Tetragonal HoCo9Si2 from first principles

The starting structure is that of YCo9Si2 (I41/amd), with Y replaced by Ho.

Method
VASP relaxed the atoms and the lattice in PBE, with PBE PAW potentials (Si, Co, Ho_3), a 520 eV cutoff, Gaussian smearing of 0.1 eV and 5×5×5 k-points along the computed cell's own vectors. The spins are collinear and spin–orbit coupling is left out, so no moment has an orbital part. An atom's moment is the part within a sphere round it, so the atoms' moments needn't add up to the cell's. In a test, such moments on V to Ni lay typically 0.2 to 0.4 μB from measured ordered moments.

Computing times, on virtual CPUs of a shared Intel Xeon server
Method | k-points | Work | Runs | Total CPU time
PBE (VASP) | 5×5×5 | 1 cell of 24 atoms, relaxed | 2 | 91 min
A total includes any relaxation, mostly from another method's geometry, and further runs for band edges, spin states, other properties or references, whose cells and meshes can differ.

The 4f electrons of Ho are frozen in the core, as in Ho³⁺, so no computed moment includes theirs. By Hund's rules the free ion has 10 μB, from spin and orbit together, and a crystal's field can lower that. The PBE formation energy is against the pure elements, each relaxed by the same method, and has no fitted corrections. In a test on known compounds, such values lay typically 0.05 eV per atom from measured enthalpies, and over 0.18 in one case of ten. It doesn't show whether the crystal is stable against other compounds.

Structure
The crystal is tetragonal (I41/amd). Its 24-atom cell in extended XYZ format, in Å:
24
Lattice="-4.816 4.816 3.13 4.816 -4.816 3.13 4.816 4.816 -3.13" pbc="T T T"
Si 0 2.408 0.782
Si 2.408 4.816 2.347
Si -2.408 4.816 2.347
Si 0 7.224 0.782
Co 0 0 0
Co 0 4.816 1.565
Co 1.982 3.629 0.364
Co 2.834 -1.187 3.494
Co 3.629 -2.834 1.929
Co 6.003 -2.834 1.929
Co 1.982 6.003 0.364
Co 2.834 1.187 3.494
Co 3.629 2.834 1.929
Co 6.003 2.834 1.929
Co 7.65 1.187 1.201
Co 1.982 1.187 1.201
Co 1.187 2.834 2.766
Co -1.187 2.834 2.766
Co 7.65 -1.187 1.201
Co 1.982 -1.187 1.201
Co 6.003 1.982 -0.364
Co 3.629 1.982 -0.364
Ho 4.816 0 1.565
Ho 0 0 3.13

Spin moments in μB, without the 4f electrons of Ho, in the same order of atoms:
PBE: −0.06 −0.06 −0.06 −0.06 0.96 0.96 1.11 1.11 1.11 1.11 1.11 1.11 1.11 1.11 1.11 1.11 1.11 1.11 1.11 1.11 1.11 1.11 −0.22 −0.22

Results
Property | Method and value
Net spin moment of the 24-atom cell, without the 4f electrons of Ho | PBE gives 18.58 μB
Formation energy | PBE gives −0.320 eV/atom
Volume | PBE gives 12.10 Å³ per atom

In PBE the state given has parallel spins, and no gap or one of under 0.1 eV. Its spins started with sizes of 2.5 μB on Co. The crystal was relaxed from a start with parallel spins. No other order was tried, so the true one is left open. The relaxation kept the symmetry of the atoms and their starting spins. Any distortions of under 0.02 Å were then averaged out.